Relaxed structures: K2Li2SeTe

One point defect at a time was put into K2Li2SeTe: Se vacancy; Te-on-Se antisite; Se-on-Te antisite. The perfect cell has 48 atoms. Its lattice was held, and the atoms relaxed.

A neutral Se vacancy in K2Li2SeTe (P4mm), 48-atom cell, relaxed in HSE06:
{"group": "I4mm", "cell": {"a": 13.183, "c": 15.013}, "sites": [["K", "2a", 0, 0, 0.337], ["K", "2a", 0, 0, 0.8378], ["K", "4b", 0, 0.5, 0.3383], ["K", "8c", 0.2489, 0.2489, 0.8401], ["K", "8d", 0, 0.2489, 0.5006], ["K", "8d", 0, 0.2537, 0.9997], ["Li", "8c", 0.1246, 0.1246, 0.659], ["Li", "8c", 0.1314, 0.1314, 0.161], ["Li", "16e", 0.1242, 0.3747, 0.6586], ["Se", "2a", 0, 0, 0.5685], ["Se", "4b", 0, 0.5, 0.0682], ["Se", "8c", 0.2483, 0.2483, 0.5687], ["Te", "8d", 0, 0.2499, 0.2628], ["Te", "8d", 0, 0.2505, 0.7628]]}

A neutral Se vacancy in K2Li2SeTe (P4mm), 48-atom cell, relaxed in PBEsol:
{"group": "I4mm", "cell": {"a": 13.048, "c": 14.886}, "sites": [["K", "2a", 0, 0, 0.3382], ["K", "2a", 0, 0, 0.8386], ["K", "4b", 0, 0.5, 0.3385], ["K", "8c", 0.2491, 0.2491, 0.8405], ["K", "8d", 0, 0.249, 0.5002], ["K", "8d", 0, 0.2549, 0.9991], ["Li", "8c", 0.1246, 0.1246, 0.659], ["Li", "8c", 0.1302, 0.1302, 0.1604], ["Li", "16e", 0.1244, 0.3746, 0.6587], ["Se", "2a", 0, 0, 0.5678], ["Se", "4b", 0, 0.5, 0.0677], ["Se", "8c", 0.2486, 0.2486, 0.5678], ["Te", "8d", 0, 0.2497, 0.2637], ["Te", "8d", 0, 0.2504, 0.7637]]}

A neutral Se vacancy in K2Li2SeTe (P4mm), 48-atom cell, relaxed in r2SCAN:
{"group": "I4mm", "cell": {"a": 13.2, "c": 14.987}, "sites": [["K", "2a", 0, 0, 0.3377], ["K", "2a", 0, 0, 0.8387], ["K", "4b", 0, 0.5, 0.3387], ["K", "8c", 0.249, 0.249, 0.8406], ["K", "8d", 0, 0.2489, 0.5003], ["K", "8d", 0, 0.2548, 0.9995], ["Li", "8c", 0.1246, 0.1246, 0.6589], ["Li", "8c", 0.1306, 0.1306, 0.1605], ["Li", "16e", 0.1243, 0.3746, 0.6587], ["Se", "2a", 0, 0, 0.5677], ["Se", "4b", 0, 0.5, 0.0676], ["Se", "8c", 0.2485, 0.2485, 0.5679], ["Te", "8d", 0, 0.2498, 0.2633], ["Te", "8d", 0, 0.2504, 0.7634]]}

A neutral Te-on-Se antisite in K2Li2SeTe (P4mm), 48-atom cell, relaxed in HSE06:
{"group": "I4mm", "cell": {"a": 13.183, "c": 15.013}, "sites": [["K", "2a", 0, 0, 0.3356], ["K", "2a", 0, 0, 0.8303], ["K", "4b", 0, 0.5, 0.3388], ["K", "8c", 0.249, 0.249, 0.8402], ["K", "8d", 0, 0.2489, 0.5009], ["K", "8d", 0, 0.2553, 0.9993], ["Li", "8c", 0.1254, 0.1254, 0.6586], ["Li", "8c", 0.1316, 0.1316, 0.1613], ["Li", "16e", 0.1241, 0.375, 0.6592], ["Se", "2a", 0, 0, 0.5691], ["Se", "4b", 0, 0.5, 0.0685], ["Se", "8c", 0.2485, 0.2485, 0.5689], ["Te", "2a", 0, 0, 0.063], ["Te", "8d", 0, 0.2507, 0.7628], ["Te", "8d", 0, 0.2512, 0.2643]]}

A neutral Te-on-Se antisite in K2Li2SeTe (P4mm), 48-atom cell, relaxed in PBEsol:
{"group": "I4mm", "cell": {"a": 13.048, "c": 14.886}, "sites": [["K", "2a", 0, 0, 0.3365], ["K", "2a", 0, 0, 0.8307], ["K", "4b", 0, 0.5, 0.3393], ["K", "8c", 0.249, 0.249, 0.8407], ["K", "8d", 0, 0.2489, 0.5006], ["K", "8d", 0, 0.2553, 0.9989], ["Li", "8c", 0.1253, 0.1253, 0.6585], ["Li", "8c", 0.1314, 0.1314, 0.1614], ["Li", "16e", 0.1243, 0.375, 0.659], ["Se", "2a", 0, 0, 0.5683], ["Se", "4b", 0, 0.5, 0.0678], ["Se", "8c", 0.2485, 0.2485, 0.568], ["Te", "2a", 0, 0, 0.0626], ["Te", "8d", 0, 0.2506, 0.7636], ["Te", "8d", 0, 0.2512, 0.2652]]}

A neutral Te-on-Se antisite in K2Li2SeTe (P4mm), 48-atom cell, relaxed in r2SCAN:
{"group": "I4mm", "cell": {"a": 13.2, "c": 14.987}, "sites": [["K", "2a", 0, 0, 0.3367], ["K", "2a", 0, 0, 0.8299], ["K", "4b", 0, 0.5, 0.3395], ["K", "8c", 0.249, 0.249, 0.8409], ["K", "8d", 0, 0.2489, 0.5009], ["K", "8d", 0, 0.2555, 0.999], ["Li", "8c", 0.1255, 0.1255, 0.6585], ["Li", "8c", 0.1314, 0.1314, 0.1612], ["Li", "16e", 0.1242, 0.3751, 0.6591], ["Se", "2a", 0, 0, 0.5684], ["Se", "4b", 0, 0.5, 0.0678], ["Se", "8c", 0.2485, 0.2485, 0.5682], ["Te", "2a", 0, 0, 0.0619], ["Te", "8d", 0, 0.2507, 0.7632], ["Te", "8d", 0, 0.2512, 0.265]]}

A neutral Se-on-Te antisite in K2Li2SeTe (P4mm), 48-atom cell, relaxed in HSE06:
{"group": "I4mm", "cell": {"a": 13.183, "c": 15.013}, "sites": [["K", "2a", 0, 0, 0.0002], ["K", "2a", 0, 0, 0.4951], ["K", "4b", 0, 0.5, 0.0004], ["K", "8c", 0.2484, 0.2484, 0.0021], ["K", "8d", 0, 0.2446, 0.3361], ["K", "8d", 0, 0.2503, 0.839], ["Li", "8c", 0.12, 0.12, 0.1623], ["Li", "8c", 0.1247, 0.1247, 0.658], ["Li", "16e", 0.1249, 0.3746, 0.1592], ["Se", "2a", 0, 0, 0.2555], ["Se", "8d", 0, 0.2488, 0.0703], ["Se", "8d", 0, 0.2494, 0.5675], ["Te", "2a", 0, 0, 0.7633], ["Te", "4b", 0, 0.5, 0.2636], ["Te", "8c", 0.2494, 0.2494, 0.2637]]}

A neutral Se-on-Te antisite in K2Li2SeTe (P4mm), 48-atom cell, relaxed in PBEsol:
{"group": "I4mm", "cell": {"a": 13.048, "c": 14.886}, "sites": [["K", "2a", 0, 0, 0.4942], ["K", "2a", 0, 0, 0], ["K", "4b", 0, 0.5, 0], ["K", "8c", 0.2484, 0.2484, 0.0017], ["K", "8d", 0, 0.2446, 0.3366], ["K", "8d", 0, 0.2503, 0.8396], ["Li", "8c", 0.1202, 0.1202, 0.1624], ["Li", "8c", 0.1247, 0.1247, 0.6579], ["Li", "16e", 0.125, 0.3748, 0.159], ["Se", "2a", 0, 0, 0.2569], ["Se", "8d", 0, 0.2488, 0.0696], ["Se", "8d", 0, 0.2495, 0.5667], ["Te", "2a", 0, 0, 0.7642], ["Te", "4b", 0, 0.5, 0.2645], ["Te", "8c", 0.2495, 0.2495, 0.2644]]}

A neutral Se-on-Te antisite in K2Li2SeTe (P4mm), 48-atom cell, relaxed in r2SCAN:
{"group": "I4mm", "cell": {"a": 13.2, "c": 14.987}, "sites": [["K", "2a", 0, 0, 0.0002], ["K", "2a", 0, 0, 0.4937], ["K", "4b", 0, 0.5, 0.0003], ["K", "8c", 0.2484, 0.2484, 0.0019], ["K", "8d", 0, 0.2445, 0.3367], ["K", "8d", 0, 0.2503, 0.8399], ["Li", "8c", 0.1201, 0.1201, 0.1623], ["Li", "8c", 0.1246, 0.1246, 0.6578], ["Li", "16e", 0.1249, 0.3747, 0.1591], ["Se", "2a", 0, 0, 0.2561], ["Se", "8d", 0, 0.2488, 0.0696], ["Se", "8d", 0, 0.2494, 0.5666], ["Te", "2a", 0, 0, 0.7639], ["Te", "4b", 0, 0.5, 0.2641], ["Te", "8c", 0.2494, 0.2494, 0.2642]]}
